Relaxed structures: WN2

In WN2, every W atom was replaced by Mo or Te. Each began in the structure of WN2, and the atoms and the lattice relaxed within its symmetry.

WN2 (Fd-3m), relaxed in PBEsol (Quantum ESPRESSO):
{"group": "Fd-3m", "origin": 2, "cell": {"a": 8.505}, "sites": [["N", "16d", 0, 0, 0.5], ["W", "8b", 0.125, 0.125, 0.625]]}

MoN2 (Fd-3m), relaxed in PBEsol (Quantum ESPRESSO):
{"group": "Fd-3m", "origin": 2, "cell": {"a": 8.474}, "sites": [["Mo", "8b", 0.125, 0.125, 0.625], ["N", "16d", 0, 0, 0.5]]}

MoN2 (Fd-3m), relaxed in HSE06 (our DFT code):
{"group": "Fd-3m", "origin": 2, "cell": {"a": 8.424}, "sites": [["Mo", "8b", 0.125, 0.125, 0.625], ["N", "16d", 0, 0, 0.5]]}

TeN2 (Fd-3m), unstable to distortion according to a learned potential, relaxed in r2SCAN (our DFT code) (doubtful):
{"group": "Fd-3m", "origin": 2, "cell": {"a": 8.536}, "sites": [["N", "16c", 0, 0, 0], ["Te", "8a", 0.125, 0.125, 0.125]]}

TeN2 (Fd-3m), unstable to distortion according to a learned potential, relaxed in PBEsol (Quantum ESPRESSO):
{"group": "Fd-3m", "origin": 2, "cell": {"a": 8.749}, "sites": [["N", "16d", 0, 0, 0.5], ["Te", "8b", 0.125, 0.125, 0.625]]}

TeN2 (Fd-3m), unstable to distortion according to a learned potential, relaxed in LDA (GPAW):
{"group": "Fd-3m", "origin": 2, "cell": {"a": 8.494}, "sites": [["N", "16d", 0, 0, 0.5], ["Te", "8b", 0.125, 0.125, 0.625]]}

TeN2 (Fd-3m), unstable to distortion according to a learned potential, relaxed in HSE06 (our DFT code):
{"group": "Fd-3m", "origin": 2, "cell": {"a": 8.467}, "sites": [["N", "16c", 0, 0, 0], ["Te", "8a", 0.125, 0.125, 0.125]]}

TeN2 (Fd-3m), held on the lattice of WN2, relaxed in r2SCAN (our DFT code):
{"group": "Fd-3m", "origin": 2, "cell": {"a": 8.504}, "sites": [["N", "16c", 0, 0, 0], ["Te", "8a", 0.125, 0.125, 0.125]]}

TeN2 (Fd-3m), held on the lattice of WN2, relaxed in PBEsol (Quantum ESPRESSO):
{"group": "Fd-3m", "origin": 2, "cell": {"a": 8.505}, "sites": [["N", "16c", 0, 0, 0], ["Te", "8a", 0.125, 0.125, 0.125]]}

TeN2 (Fd-3m), held on the lattice of WN2, relaxed in HSE06 (our DFT code):
{"group": "Fd-3m", "origin": 2, "cell": {"a": 8.479}, "sites": [["N", "16c", 0, 0, 0], ["Te", "8a", 0.125, 0.125, 0.125]]}
